Computed properties of ZrVAg (P4/nmm)

This crystal was modelled from ZrTaAg (P4/nmm) by replacing Ta by V.

Method
We optimised the atoms and lattice with plane-wave r2SCAN in our DFT code, keeping the symmetry. For comparison we relaxed it with the hybrid HSE06 (our DFT code).

Computing times, on virtual CPUs of a shared AMD EPYC server
Method | k-points | One run
r2SCAN (our DFT code) | 11×11×4 | 46 s on 1 CPU
MS2 (VASP) | 11×11×4 | not given
HISS+SOC (our DFT code) | 9×9×3 | 2.1 min on 12 CPUs
HSE06 (our DFT code) | 9×9×3 | 35 s on 4 CPUs
One run is the wall time to compute the 6-atom cell from scratch, at fixed geometry with those k-points, plus any analysis of its bands, orbitals and charges, which differs between methods.

The cell's proportions changed by 25% as it relaxed. The plasma energy is the unscreened one, from the bands' slopes on the Fermi surface, which was sampled on a fine grid of its own, and not on the k-mesh. It is not the plasmon's energy, which is shifted by transitions between bands. Among metals that have been measured, Drude fits to optical data mostly come within 10% of such values for simple and noble metals. They are up to about 40% lower for transition metals and their compounds, and lower still for strongly correlated ones. The mean over directions is a root mean square. The resistivity is only the part that phonons cause in a perfect, ordered crystal, by the Boltzmann equation with harmonic phonons and no thermal expansion. In tests, half of 74 compounds measured 1.1 to 2 times r2SCAN's value, or 1.2 to 2.1 times PBEsol's, in part from their defects. A quarter measured more, carbides often several times as much, and a few about a third less than was computed. The mean over directions is the inverse of the mean conductivity, and is near a polycrystal's value. HSE06 tends to make a metal's bands too wide and its moments too large, so a GGA is often nearer to measurement.

Properties
Formation energy (eV/atom): r2SCAN gives −0.002, HSE06 gives 0.008
Volume per atom (Å³): r2SCAN gives 17.81, HSE06 gives 17.89
Resistivity from phonons at 300 K (mean over directions), in μΩ cm: r2SCAN gives 47.3
Drude plasma energy (mean over directions), in eV: r2SCAN gives 4.00

It has no band gap in r2SCAN, and the states at the Fermi level are mainly V d and Zr d. It has none in HISS+SOC or HSE06 either.

Stability
At 0 K, r2SCAN finds no imaginary vibration in a supercell of 192 atoms.

Structure
{"space_group": "P4/nmm (No. 129, origin choice 1)", "abc_angstrom": [3.094, 3.094, 11.163], "angles": [90, 90, 90], "sites": [["Zr", "2c", 0.5, 0, 0.2767], ["Ag", "2c", 0, 0.5, 0.0831], ["V", "2c", 0, 0.5, 0.443]]}